Relaxed structures: MgY2Ag

One point defect at a time was put into MgY2Ag: Ag vacancy; Mg-on-Ag antisite; Ag interstitial. The perfect cell has 32 atoms. Its lattice was held, and the atoms relaxed.

A neutral Ag vacancy in MgY2Ag (Fm-3m), 32-atom cell, relaxed in r2SCAN:
{"group": "Fm-3m", "cell": {"a": 14.866}, "sites": [["Ag", "4a", 0, 0, 0], ["Ag", "24d", 0, 0.25, 0.25], ["Mg", "8c", 0.25, 0.25, 0.25], ["Mg", "24e", 0, 0, 0.2478], ["Y", "32f", 0.1244, 0.1244, 0.3756], ["Y", "32f", 0.1255, 0.1255, 0.1255]]}

A neutral Ag vacancy in MgY2Ag (Fm-3m), 32-atom cell, relaxed in PBEsol:
{"group": "Fm-3m", "cell": {"a": 14.658}, "sites": [["Ag", "4a", 0, 0, 0], ["Ag", "24d", 0, 0.25, 0.25], ["Mg", "8c", 0.25, 0.25, 0.25], ["Mg", "24e", 0, 0, 0.2477], ["Y", "32f", 0.124, 0.124, 0.376], ["Y", "32f", 0.1256, 0.1256, 0.1256]]}

A neutral Mg-on-Ag antisite in MgY2Ag (Fm-3m), 32-atom cell, relaxed in r2SCAN:
{"group": "Fm-3m", "cell": {"a": 14.866}, "sites": [["Ag", "4a", 0, 0, 0], ["Ag", "24d", 0, 0.25, 0.25], ["Mg", "4b", 0, 0, 0.5], ["Mg", "8c", 0.25, 0.25, 0.25], ["Mg", "24e", 0, 0, 0.2546], ["Y", "32f", 0.1239, 0.1239, 0.1239], ["Y", "32f", 0.1276, 0.1276, 0.3724]]}

A neutral Mg-on-Ag antisite in MgY2Ag (Fm-3m), 32-atom cell, relaxed in PBEsol:
{"group": "Fm-3m", "cell": {"a": 14.658}, "sites": [["Ag", "4a", 0, 0, 0], ["Ag", "24d", 0, 0.25, 0.25], ["Mg", "4b", 0, 0, 0.5], ["Mg", "8c", 0.25, 0.25, 0.25], ["Mg", "24e", 0, 0, 0.2542], ["Y", "32f", 0.1242, 0.1242, 0.1242], ["Y", "32f", 0.127, 0.127, 0.373]]}

A neutral Ag interstitial in MgY2Ag (Fm-3m), 32-atom cell, relaxed in r2SCAN:
33
Lattice="0 7.4329 7.4329 7.4329 0 7.4329 7.4329 7.4329 0" pbc="T T T"
Y 5.982 5.763 1.641
Y 1.921 1.968 1.841
Ag 3.716 4.686 2.719
Ag 7.452 7.575 3.674
Mg 3.716 0.104 3.751
Mg 7.36 3.654 3.751
Mg 7.506 11.087 3.751
Ag 3.716 2.927 4.476
Y 1.921 5.565 5.438
Y 5.512 5.565 5.438
Y 9.216 5.58 5.472
Y 5.454 9.349 5.487
Y 5.761 1.635 5.769
Y 9.105 9.068 5.769
Mg 3.716 3.653 7.298
Ag 7.416 3.725 7.263
Ag 7.45 11.157 7.263
Mg 11.149 3.963 7.439
Ag 3.716 7.42 7.421
Mg 0.353 7.468 7.374
Mg 7.08 7.468 7.374
Ag 11.149 7.343 7.495
Y 8.884 5.763 9.073
Y 5.468 5.542 9.295
Y 5.511 9.401 9.274
Y 9.218 9.366 9.259
Y 13.081 9.366 9.259
Y 9.398 12.975 9.295
Mg 11.149 7.396 10.873
Ag 7.414 7.575 11.107
Ag 11.149 11.163 11.114
Y 9.412 9.349 12.92
Y 13.082 13.013 12.905

A neutral Ag interstitial in MgY2Ag (Fm-3m), 32-atom cell, relaxed in PBEsol:
33
Lattice="0 7.3288 7.3288 7.3288 0 7.3288 7.3288 7.3288 0" pbc="T T T"
Y 5.974 5.657 1.643
Y 1.912 1.973 1.811
Ag 3.664 4.67 2.627
Ag 7.353 7.522 3.64
Mg 3.664 0.103 3.671
Mg 7.25 3.554 3.748
Mg 7.408 10.882 3.748
Ag 3.664 2.917 4.387
Y 1.912 5.491 5.329
Y 5.417 5.491 5.329
Y 9.064 5.517 5.395
Y 5.361 9.211 5.416
Y 5.624 1.579 5.722
Y 9.034 8.908 5.722
Ag 7.307 3.655 7.107
Ag 7.351 10.984 7.107
Mg 3.664 3.629 7.197
Mg 10.993 3.947 7.311
Ag 3.664 7.296 7.338
Mg 0.376 7.366 7.267
Mg 6.952 7.366 7.267
Ag 10.993 7.168 7.462
Y 8.684 5.657 8.971
Y 9.067 9.236 9.114
Y 12.92 9.236 9.114
Y 5.416 9.302 9.14
Y 5.387 5.45 9.179
Y 9.271 12.779 9.179
Mg 10.993 7.314 10.679
Ag 7.304 7.522 10.969
Ag 10.993 11.002 10.967
Y 9.296 9.211 12.745
Y 12.922 12.846 12.723
